Relaxed structures: Ti3N2O3

In Ti3N2O3, every Ti atom was replaced by Zr or Hf. Each began in the structure of Ti3N2O3, and the atoms and the lattice relaxed within its symmetry.

Ti3N2O3 (Cmcm), relaxed in r2SCAN:
{"group": "Cmcm", "cell": {"a": 3.814, "b": 9.748, "c": 9.832}, "sites": [["N", "8f", 0, 0.3071, 0.5772], ["O", "4c", 0, 0.2489, 0.25], ["O", "8f", 0, 0.0449, 0.618], ["Ti", "4c", 0, 0.1992, 0.75], ["Ti", "8f", 0, 0.1433, 0.0528]]}

Zr3N2O3 (Cmcm), relaxed in r2SCAN:
{"group": "Cmcm", "cell": {"a": 4.048, "b": 10.643, "c": 10.647}, "sites": [["N", "8f", 0, 0.2987, 0.5789], ["O", "4c", 0, 0.2469, 0.25], ["O", "8f", 0, 0.0436, 0.6156], ["Zr", "4c", 0, 0.1909, 0.75], ["Zr", "8f", 0, 0.1434, 0.0577]]}

Hf3N2O3 (Cmcm), relaxed in r2SCAN:
{"group": "Cmcm", "cell": {"a": 4.032, "b": 10.509, "c": 10.535}, "sites": [["Hf", "4c", 0, 0.1918, 0.75], ["Hf", "8f", 0, 0.1438, 0.0572], ["N", "8f", 0, 0.3008, 0.579], ["O", "4c", 0, 0.2481, 0.25], ["O", "8f", 0, 0.0436, 0.616]]}

Hf3N2O3 (Cmcm), held on the lattice of Ti3N2O3, relaxed in r2SCAN:
{"group": "Cmcm", "cell": {"a": 3.814, "b": 9.749, "c": 9.832}, "sites": [["Hf", "4c", 0, 0.2007, 0.75], ["Hf", "8f", 0, 0.1415, 0.0578], ["N", "8f", 0, 0.312, 0.5751], ["O", "4c", 0, 0.2428, 0.25], ["O", "8f", 0, 0.0448, 0.6234]]}

Hf3N2O3 (Cmcm), held on the lattice of Ti3N2O3, relaxed in PBEsol:
{"group": "Cmcm", "cell": {"a": 3.808, "b": 9.696, "c": 9.779}, "sites": [["Hf", "4c", 0, 0.2026, 0.75], ["Hf", "8f", 0, 0.1415, 0.0571], ["N", "8f", 0, 0.3132, 0.5742], ["O", "4c", 0, 0.2417, 0.25], ["O", "8f", 0, 0.0449, 0.6244]]}
